Zn3CdTeSe3 (R3m)

Zn3CdTeSe3 was modelled from CdTe (F-43m) by replacing 75% of the Cd by Hg in an ordered pattern, then replacing Hg by Zn, then replacing 75% of the Te by Se in an ordered pattern.

How was it computed?
We optimised the atoms and lattice with plane-wave r2SCAN in VASP, keeping the symmetry. We then ran the hybrid HSE06@PBE (GPAW) on the result.

Computing times, on virtual CPUs of a shared Intel Xeon server
Method | k-points | One run
r2SCAN (VASP) | 4×4×4 | not given
r2SCAN (GPAW) | 4×4×4 | 3.6 min on 2 CPUs
GLLB-SC (GPAW) | 4×4×4 | 58 s on 2 CPUs
HSE06@PBE (GPAW) | 2×2×2 | 74 s on 2 CPUs
One run is the wall time to compute the 8-atom cell from scratch, at fixed geometry with those k-points, plus any analysis of its bands, orbitals and charges, which differs between methods.

Spin-orbit coupling is left out of the properties listed below, though the crystal holds Te.

What does the calculation predict?
Property | r2SCAN | HSE06@PBE
Band gap (eV) | 1.31 | 1.67
Formation energy (eV/atom) | −0.728 | n/a
Volume per atom (Å³) | 25.62 | n/a
Harmonic-mean electron mass (m_e) | 0.115 | n/a

In r2SCAN the gap is direct in this ordered cell; the valence edge is mainly Se p and Te p; the conduction edge is mainly Zn s and Se s. Local-orbital optB88-vdW in the program CP2K disagrees on the band gap, giving 0.73 eV. PBEsol in the program GPAW disagrees on the band gap, giving 0.78 eV.

What is known of its stability?
At 0 K, the machine-learned potential PET-OMAD-S finds no imaginary vibration in a supercell of 64 atoms. Its r2SCAN energy of mixing from Zn3CdTe4 and Zn3CdSe4 in the P-43m structure is +17 meV/atom.

Where are the atoms?
The crystal is trigonal (R3m). Its primitive cell in JSON:
{"lattice_angstrom": [[0.0098, -0.0098, -5.8956], [-0.0098, -5.8956, -0.0098], [-5.8956, -0.0098, 0.0098]], "species": ["Zn", "Zn", "Zn", "Cd", "Se", "Se", "Se", "Te"], "fractional": [[0.9918, 0.0082, 0.0072], [0.9918, 0.4928, 0.4918], [0.5072, 0.0082, 0.4918], [0.5115, 0.4885, 0.0115], [0.2358, 0.2395, 0.2605], [0.7605, 0.2395, 0.7358], [0.7605, 0.7642, 0.2605], [0.2409, 0.7591, 0.7409]]}